Tetragonal Ti8Pb from first principles

Ti8Pb was derived from Ti8Sn (I4/mmm) by replacing Sn by Pb.

r2SCAN: meta-GGA DFT (VASP), gave the structure
HSE06: hybrid DFT (VASP), at the r2SCAN geometry
PBEsol: plane-wave DFT (GPAW), relaxed for itself
PET-MAD-S 1.6: machine-learned potential, relaxed for itself

Computing times, on virtual CPUs of a shared AMD EPYC server
Method | k-points | One run
r2SCAN (VASP) | 9×9×9 | not given
r2SCAN (GPAW) | 9×9×9 | 21 min on 8 CPUs
PBEsol (GPAW) | 9×9×9 | 6.2 min on 8 CPUs
HSE06 (VASP) | 8×8×8 | not given
PET-MAD-S 1.6 | n/a | under 1 s on 1 CPU
PBEsol+DMFT (w2dynamics) | 10×10×10 | not given
One run is the wall time to compute the 9-atom cell from scratch, at fixed geometry with those k-points, plus any analysis of its bands, orbitals and charges, which differs between methods. HSE06 (VASP) takes its exact exchange from every second k-point along each axis. DMFT's k-points and times are for primitive cells, which can have fewer atoms, and one run covers its bands and all the iterations of its loop.

HSE06 tends to make a metal's bands too wide and its moments too large, so a GGA is often nearer to measurement. The density of states is a broadened average over interpolated bands, and can be 20% or more from the value at the Fermi level itself. A review of the runs doubts the density of states, as the average over energy may be far from the value at the Fermi level itself, and can even change the other way.

The crystal is tetragonal (I4/mmm). Its primitive cell in fractional coordinates:
a, b, c = 6.711, 6.711, 6.711 Å; α, β, γ = 94.91°, 94.91°, 145.98°
Ti 0.3265 0.3265 0.653
Ti 0.6735 0.6735 0.347
Ti 0.3265 0.6735 0
Ti 0.6735 0.3265 0
Ti 0 0.3404 0.3404
Ti 0 0.6596 0.6596
Ti 0.3404 0 0.3404
Ti 0.6596 0 0.6596
Pb 0 0 0

At 0 K, PET-MAD-S 1.6 finds no imaginary vibration in a supercell of 72 atoms.

Property | Method and value
Formation energy (eV/atom) | r2SCAN gives −0.049, PBEsol gives −0.053, PET-MAD-S 1.6 gives −0.061
Volume per atom (Å³) | r2SCAN gives 17.97, PBEsol gives 17.30, PET-MAD-S 1.6 gives 18.08
Bulk modulus (GPa) | PET-MAD-S 1.6 gives 97
Density of states at E_F (states/eV per atom) | r2SCAN gives 1.13, HSE06 gives 0.68, PBEsol gives 1.28

It has no band gap in r2SCAN, and the states at the Fermi level are mainly Ti d. It has none in HSE06 either. Dynamical mean-field theory (PBEsol+DMFT in w2dynamics; U = 3.7 eV and J = 0.57 eV on Ti d) describes the paramagnet at 600 K. Such results depend on U and J. The paramagnet is a Fermi liquid. It has a mass enhancement of 1.2 and no large unscreened d moment.